Relaxed structures: SiF4

In SiF4, every F atom was replaced by H or Cl. Each began in the structure of SiF4, and the atoms and the lattice relaxed within its symmetry.

SiF4 (I-43m), relaxed in vdW-DF-cx (VASP):
{"group": "I-43m", "cell": {"a": 5.452}, "sites": [["F", "8c", 0.1674, 0.1674, 0.1674], ["Si", "2a", 0, 0, 0]]}

SiF4 (I-43m), relaxed in vdW-DF2 (VASP):
{"group": "I-43m", "cell": {"a": 5.348}, "sites": [["F", "8c", 0.1719, 0.1719, 0.1719], ["Si", "2a", 0, 0, 0]]}

SiF4 (I-43m), relaxed in LDA (CP2K):
{"group": "I-43m", "cell": {"a": 5.074}, "sites": [["F", "8c", 0.1774, 0.1774, 0.1774], ["Si", "2a", 0, 0, 0]]}

SiH4 (I-43m), relaxed in vdW-DF-cx (VASP):
{"group": "I-43m", "cell": {"a": 5.28}, "sites": [["H", "8c", 0.1634, 0.1634, 0.1634], ["Si", "2a", 0, 0, 0]]}

SiH4 (I-43m), relaxed in vdW-DF2 (VASP):
{"group": "I-43m", "cell": {"a": 5.163}, "sites": [["H", "8c", 0.1651, 0.1651, 0.1651], ["Si", "2a", 0, 0, 0]]}

SiH4 (I-43m), relaxed in LDA (CP2K):
{"group": "I-43m", "cell": {"a": 4.774}, "sites": [["H", "8c", 0.1799, 0.1799, 0.1799], ["Si", "2a", 0, 0, 0]]}

SiCl4 (I-43m), relaxed in rVV10 (our DFT code):
{"group": "I-43m", "cell": {"a": 6.818}, "sites": [["Cl", "8c", 0.1729, 0.1729, 0.1729], ["Si", "2a", 0, 0, 0]]}

SiCl4 (I-43m), relaxed in vdW-DF-cx (VASP):
{"group": "I-43m", "cell": {"a": 6.997}, "sites": [["Cl", "8c", 0.1677, 0.1677, 0.1677], ["Si", "2a", 0, 0, 0]]}

SiCl4 (I-43m), relaxed in vdW-DF2 (VASP):
{"group": "I-43m", "cell": {"a": 6.91}, "sites": [["Cl", "8c", 0.1716, 0.1716, 0.1716], ["Si", "2a", 0, 0, 0]]}
